Relaxed structures: Ca2GeS4

In Ca2GeS4, a fraction x of the Ca atoms was replaced by Sr. Every composition used one cell of 14 atoms with 4 of these sites, and the atoms and the lattice relaxed.

Ca2GeS4 (Fddd), relaxed in PBEsol (GPAW):
{"group": "Fddd", "origin": 2, "cell": {"a": 7.507, "b": 12.121, "c": 15.027}, "sites": [["Ca", "16f", 0.125, 0.322, 0.125], ["Ge", "8b", 0.125, 0.125, 0.625], ["S", "32h", 0.043, 0.2575, 0.9518]]}

Ca2GeS4 (Fddd), relaxed in r2SCAN (VASP):
{"group": "Fddd", "origin": 2, "cell": {"a": 7.577, "b": 12.239, "c": 15.137}, "sites": [["Ca", "16f", 0.125, 0.3227, 0.125], ["Ge", "8b", 0.125, 0.125, 0.625], ["S", "32h", 0.0414, 0.2598, 0.9511]]}

SrCa3Ge2S8 (C2), relaxed in PBEsol (GPAW):
{"group": "C2", "cell": {"a": 7.56, "b": 12.187, "c": 8.499, "beta": 116.28}, "sites": [["Ca", "2a", 0, 0.1961, 0], ["Ca", "2a", 0, 0.8004, 0], ["Ca", "2b", 0, 0.5527, 0.5], ["Ge", "2a", 0, 0.4993, 0], ["Ge", "2b", 0, 0.2515, 0.5], ["S", "4c", 0.0865, 0.6162, 0.8442], ["S", "4c", 0.1019, 0.1386, 0.3503], ["S", "4c", 0.2361, 0.3682, 0.6625], ["S", "4c", 0.2435, 0.3811, 0.1409], ["Sr", "2b", 0, 0.9419, 0.5]]}

SrCa3Ge2S8 (C2), relaxed in r2SCAN (VASP):
{"group": "C2", "cell": {"a": 7.632, "b": 12.299, "c": 8.574, "beta": 116.4}, "sites": [["Ca", "2a", 0, 0.1969, 0], ["Ca", "2a", 0, 0.8, 0], ["Ca", "2b", 0, 0.5524, 0.5], ["Ge", "2a", 0, 0.4994, 0], ["Ge", "2b", 0, 0.2514, 0.5], ["S", "4c", 0.0846, 0.6141, 0.8453], ["S", "4c", 0.1002, 0.1406, 0.3516], ["S", "4c", 0.2343, 0.3659, 0.6604], ["S", "4c", 0.2418, 0.3835, 0.1391], ["Sr", "2b", 0, 0.9419, 0.5]]}

SrCaGeS4 (Fdd2), relaxed in PBEsol (GPAW):
{"group": "Fdd2", "cell": {"a": 7.601, "b": 15.477, "c": 12.215}, "sites": [["Ca", "8a", 0, 0, 0.0507], ["Ge", "8a", 0, 0, 0.751], ["S", "16b", 0.069, 0.3188, 0.8873], ["S", "16b", 0.0984, 0.1679, 0.1171], ["Sr", "8a", 0, 0, 0.4395]]}

SrCaGeS4 (Fdd2), relaxed in r2SCAN (VASP):
{"group": "Fdd2", "cell": {"a": 7.669, "b": 15.605, "c": 12.329}, "sites": [["Ca", "8a", 0, 0, 0.0504], ["Ge", "8a", 0, 0, 0.7509], ["S", "16b", 0.0705, 0.318, 0.8895], ["S", "16b", 0.1, 0.1687, 0.115], ["Sr", "8a", 0, 0, 0.4397]]}

Sr3CaGe2S8 (C2), relaxed in PBEsol (GPAW):
{"group": "C2", "cell": {"a": 7.685, "b": 12.326, "c": 8.682, "beta": 115.67}, "sites": [["Ca", "2a", 0, 0.1989, 0], ["Ge", "2a", 0, 0.4988, 0], ["Ge", "2b", 0, 0.2502, 0.5], ["S", "4c", 0.0825, 0.1385, 0.3406], ["S", "4c", 0.1097, 0.6117, 0.8611], ["S", "4c", 0.2316, 0.3819, 0.153], ["S", "4c", 0.2399, 0.3633, 0.6472], ["Sr", "2a", 0, 0.8071, 0], ["Sr", "2b", 0, 0.5593, 0.5], ["Sr", "2b", 0, 0.9449, 0.5]]}

Sr3CaGe2S8 (C2), relaxed in r2SCAN (VASP):
{"group": "C2", "cell": {"a": 7.755, "b": 12.448, "c": 8.763, "beta": 115.82}, "sites": [["Ca", "2a", 0, 0.1994, 0], ["Ge", "2a", 0, 0.4986, 0], ["Ge", "2b", 0, 0.2503, 0.5], ["S", "4c", 0.0808, 0.1407, 0.3421], ["S", "4c", 0.1078, 0.6095, 0.8622], ["S", "4c", 0.23, 0.3841, 0.1513], ["S", "4c", 0.2384, 0.3611, 0.6453], ["Sr", "2a", 0, 0.8066, 0], ["Sr", "2b", 0, 0.5589, 0.5], ["Sr", "2b", 0, 0.9453, 0.5]]}

Sr2GeS4 (Fddd), relaxed in PBEsol (GPAW):
{"group": "Fddd", "origin": 2, "cell": {"a": 7.757, "b": 12.406, "c": 15.85}, "sites": [["Ge", "8b", 0.125, 0.125, 0.625], ["S", "32h", 0.0399, 0.2626, 0.9492], ["Sr", "16f", 0.125, 0.3186, 0.125]]}

Sr2GeS4 (Fddd), relaxed in r2SCAN (VASP):
{"group": "Fddd", "origin": 2, "cell": {"a": 7.821, "b": 12.541, "c": 15.97}, "sites": [["Ge", "8b", 0.125, 0.125, 0.625], ["S", "32h", 0.0385, 0.2648, 0.9485], ["Sr", "16f", 0.125, 0.3192, 0.125]]}
